Relaxed structures: CoNi2S4

In CoNi2S4, one Co atom in 4 was replaced by Al, Fe or Bi. All runs used one cell of 28 atoms, in which the atoms and the lattice relaxed.

CoNi2S4 (Fddd), relaxed in PBEsol:
{"group": "Fddd", "origin": 2, "cell": {"a": 9.239, "b": 9.24, "c": 9.245}, "sites": [["Co", "8b", 0.125, 0.125, 0.625], ["Ni", "16c", 0, 0, 0], ["S", "32h", 0.0061, 0.0062, 0.2436]]}

CoNi2S4 (started in Fddd), relaxed in r2SCAN:
{"group": "I4_1/amd", "origin": 2, "cell": {"a": 6.593, "c": 9.338}, "sites": [["Co", "4a", 0, 0.25, 0.875], ["Ni", "8d", 0, 0, 0.5], ["S", "16h", 0, 0.0117, 0.2564]]}

Al substituting for Co in CoNi2S4 (Fddd), 1 in 4, relaxed in PBEsol:
{"group": "P-4m2", "cell": {"a": 6.6, "c": 9.346}, "sites": [["Al", "1d", 0, 0, 0.5], ["Co", "1b", 0.5, 0.5, 0], ["Co", "2g", 0, 0.5, 0.7493], ["Ni", "4j", 0, 0.2517, 0.1198], ["Ni", "4k", 0.257, 0.5, 0.3724], ["S", "4j", 0, 0.2379, 0.8818], ["S", "4j", 0, 0.2757, 0.3595], ["S", "4k", 0.2395, 0.5, 0.1265], ["S", "4k", 0.2641, 0.5, 0.6188]]}

Al substituting for Co in CoNi2S4 (Fddd), 1 in 4, relaxed in r2SCAN:
{"group": "P-4m2", "cell": {"a": 6.662, "c": 9.429}, "sites": [["Al", "1d", 0, 0, 0.5], ["Co", "1b", 0.5, 0.5, 0], ["Co", "2g", 0, 0.5, 0.7501], ["Ni", "4j", 0, 0.2515, 0.1201], ["Ni", "4k", 0.2573, 0.5, 0.3727], ["S", "4j", 0, 0.2381, 0.882], ["S", "4j", 0, 0.2734, 0.3611], ["S", "4k", 0.2397, 0.5, 0.1261], ["S", "4k", 0.2637, 0.5, 0.62]]}

Fe substituting for Co in CoNi2S4 (Fddd), 1 in 4, relaxed in PBEsol (doubtful):
{"group": "P-4m2", "cell": {"a": 6.531, "c": 9.245}, "sites": [["Co", "1b", 0.5, 0.5, 0], ["Co", "2g", 0, 0.5, 0.7502], ["Fe", "1d", 0, 0, 0.5], ["Ni", "4j", 0, 0.2501, 0.1251], ["Ni", "4k", 0.2501, 0.5, 0.3751], ["S", "4j", 0, 0.2373, 0.881], ["S", "4j", 0, 0.26, 0.3703], ["S", "4k", 0.2376, 0.5, 0.1319], ["S", "4k", 0.2617, 0.5, 0.6184]]}

Fe substituting for Co in CoNi2S4 (Fddd), 1 in 4, relaxed in r2SCAN (doubtful):
{"group": "P-4m2", "cell": {"a": 6.593, "c": 9.34}, "sites": [["Co", "1b", 0.5, 0.5, 0], ["Co", "2g", 0, 0.5, 0.7499], ["Fe", "1d", 0, 0, 0.5], ["Ni", "4j", 0, 0.2501, 0.1249], ["Ni", "4k", 0.2505, 0.5, 0.375], ["S", "4j", 0, 0.2379, 0.8808], ["S", "4j", 0, 0.2595, 0.3702], ["S", "4k", 0.2381, 0.5, 0.1318], ["S", "4k", 0.2612, 0.5, 0.6184]]}

Bi substituting for Co in CoNi2S4 (Fddd), 1 in 4, relaxed in PBEsol:
{"group": "P-4m2", "cell": {"a": 6.682, "c": 9.575}, "sites": [["Bi", "1d", 0, 0, 0.5], ["Co", "1b", 0.5, 0.5, 0], ["Co", "2g", 0, 0.5, 0.747], ["Ni", "4j", 0, 0.2553, 0.1107], ["Ni", "4k", 0.2617, 0.5, 0.3666], ["S", "4j", 0, 0.2379, 0.8784], ["S", "4j", 0, 0.3026, 0.3365], ["S", "4k", 0.2411, 0.5, 0.1194], ["S", "4k", 0.2626, 0.5, 0.616]]}

Bi substituting for Co in CoNi2S4 (Fddd), 1 in 4, relaxed in r2SCAN:
{"group": "P-4m2", "cell": {"a": 6.747, "c": 9.679}, "sites": [["Bi", "1d", 0, 0, 0.5], ["Co", "1b", 0.5, 0.5, 0], ["Co", "2g", 0, 0.5, 0.7488], ["Ni", "4j", 0, 0.2555, 0.1112], ["Ni", "4k", 0.2616, 0.5, 0.3655], ["S", "4j", 0, 0.2379, 0.8793], ["S", "4j", 0, 0.3009, 0.3377], ["S", "4k", 0.241, 0.5, 0.1178], ["S", "4k", 0.2623, 0.5, 0.6184]]}
